Relaxed structures: TaWO4

A uniaxial stress strained TaWO4 along [100]. Positive strain is tensile. The atoms and the rest of the lattice relaxed, so that the only stress is the imposed one.

TaWO4 (P-421m), -3% uniaxial strain along [100], relaxed in r2SCAN (VASP):
{"group": "P2_12_12", "cell": {"a": 4.783, "b": 5.02, "c": 5.72}, "sites": [["O", "4c", 0.2142, 0.6958, 0.3704], ["O", "4c", 0.2331, 0.7115, 0.8724], ["Ta", "2b", 0, 0.5, 0.6416], ["W", "2b", 0, 0.5, 0.1019]]}

TaWO4 (P-421m), -3% uniaxial strain along [100], relaxed in PBEsol (VASP):
{"group": "P2_12_12", "cell": {"a": 4.791, "b": 5.032, "c": 5.646}, "sites": [["O", "4c", 0.2164, 0.6992, 0.3728], ["O", "4c", 0.2319, 0.7105, 0.8797], ["Ta", "2b", 0, 0.5, 0.641], ["W", "2b", 0, 0.5, 0.1098]]}

TaWO4 (P-421m), -1.5% uniaxial strain along [100], relaxed in r2SCAN (VASP):
{"group": "P2_12_12", "cell": {"a": 4.857, "b": 4.977, "c": 5.707}, "sites": [["O", "4c", 0.2094, 0.7006, 0.3705], ["O", "4c", 0.2274, 0.7169, 0.873], ["Ta", "2b", 0, 0.5, 0.6419], ["W", "2b", 0, 0.5, 0.1023]]}

TaWO4 (P-421m), -1.5% uniaxial strain along [100], relaxed in PBEsol (VASP):
{"group": "P2_12_12", "cell": {"a": 4.865, "b": 4.988, "c": 5.627}, "sites": [["O", "4c", 0.2126, 0.7038, 0.373], ["O", "4c", 0.2261, 0.7157, 0.8807], ["Ta", "2b", 0, 0.5, 0.6408], ["W", "2b", 0, 0.5, 0.1107]]}

TaWO4 (P-421m), +1.5% uniaxial strain along [100], relaxed in r2SCAN (VASP):
{"group": "P2_12_12", "cell": {"a": 4.881, "b": 5.005, "c": 5.679}, "sites": [["O", "4c", 0.2096, 0.2981, 0.3711], ["O", "4c", 0.2265, 0.282, 0.8745], ["Ta", "2b", 0, 0.5, 0.6421], ["W", "2b", 0, 0.5, 0.1038]]}

TaWO4 (P-421m), +1.5% uniaxial strain along [100], relaxed in PBEsol (VASP):
{"group": "P2_12_12", "cell": {"a": 4.889, "b": 5.014, "c": 5.599}, "sites": [["O", "4c", 0.2128, 0.2948, 0.3732], ["O", "4c", 0.2253, 0.2833, 0.8815], ["Ta", "2b", 0, 0.5, 0.6399], ["W", "2b", 0, 0.5, 0.112]]}

TaWO4 (P-421m), +3% uniaxial strain along [100], relaxed in r2SCAN (VASP):
{"group": "P2_12_12", "cell": {"a": 4.832, "b": 5.079, "c": 5.666}, "sites": [["O", "4c", 0.2132, 0.3008, 0.3712], ["O", "4c", 0.2303, 0.2851, 0.8751], ["Ta", "2b", 0, 0.5, 0.6422], ["W", "2b", 0, 0.5, 0.1043]]}

TaWO4 (P-421m), +3% uniaxial strain along [100], relaxed in PBEsol (VASP):
{"group": "P2_12_12", "cell": {"a": 4.84, "b": 5.088, "c": 5.584}, "sites": [["O", "4c", 0.2163, 0.2972, 0.3732], ["O", "4c", 0.2285, 0.2859, 0.8816], ["Ta", "2b", 0, 0.5, 0.6395], ["W", "2b", 0, 0.5, 0.1124]]}

TaWO4 (P-421m), +3% uniaxial strain along [100], other dimensions held, relaxed in r2SCAN (VASP):
{"group": "P2_12_12", "cell": {"a": 4.931, "b": 5.079, "c": 5.691}, "sites": [["O", "4c", 0.2088, 0.2974, 0.3712], ["O", "4c", 0.2253, 0.2808, 0.8757], ["Ta", "2b", 0, 0.5, 0.6427], ["W", "2b", 0, 0.5, 0.1045]]}

TaWO4 (P-421m), +3% uniaxial strain along [100], other dimensions held, relaxed in PBEsol (VASP):
{"group": "P2_12_12", "cell": {"a": 4.94, "b": 5.088, "c": 5.612}, "sites": [["O", "4c", 0.2115, 0.2943, 0.3728], ["O", "4c", 0.224, 0.2818, 0.8813], ["Ta", "2b", 0, 0.5, 0.6398], ["W", "2b", 0, 0.5, 0.1114]]}
